BaSrHf6O12 (R3m)

This crystal was modelled from BaHf3O6 (R3m; itself made from BaNb3O6 by substitution) by replacing 50% of the Ba by Sr in an ordered pattern.

How was it computed?
Structure relaxed by PBE in the program GPAW. Relaxed separately: the machine-learned potential MACE-MPA-0.

Computing times, on virtual CPUs of a shared server
Method | k-points | One run
PBE (GPAW) | 6×6×6 | 11 min on 8 CPUs
LAK (VASP) | 6×6×6 | not given
MACE-MPA-0 | n/a | 1.1 s on 1 CPU
One run is the wall time to compute the 20-atom cell from scratch, at fixed geometry with those k-points, plus any analysis of its bands, orbitals and charges, which differs between methods.

The density of states is a broadened average over interpolated bands, and can be 20% or more from the value at the Fermi level itself.

What does the calculation predict?
Formation energy (eV/atom): PBE gives −2.745, MACE-MPA-0 gives −2.984
Volume per atom (Å³): PBE gives 13.44, MACE-MPA-0 gives 13.48
Bulk modulus (GPa): MACE-MPA-0 gives 121
Density of states within 0.4 eV of E_F (states/eV per atom): PBE gives 0.47

It has no band gap in PBE, and the states at the Fermi level are mainly Hf d.

What is known of its stability?
At 0 K, MACE-MPA-0 finds it unstable, with imaginary vibration at the zone centre (down to 50i cm⁻¹). Its PBE energy of mixing from BaHf3O6 and SrHf3O6 in the R3m structure is +5 meV/atom.

Where are the atoms?
data_BaSrHf6O12
_symmetry_space_group_name_H-M 'R3m'
_symmetry_Int_Tables_number 160
_cell_length_a 12.147
_cell_length_b 12.147
_cell_length_c 6.309
_cell_angle_alpha 90
_cell_angle_beta 90
_cell_angle_gamma 120
loop_
_atom_site_label
_atom_site_fract_x
_atom_site_fract_y
_atom_site_fract_z
O1 0.2183 0.0071 0.3587
O2 0.4495 0.1071 0.1935
Sr1 0 0 0.3657
Ba1 0 0 0.8658
Hf1 0.181 0.3621 0.2925
Hf2 0.3015 0.1507 0.1278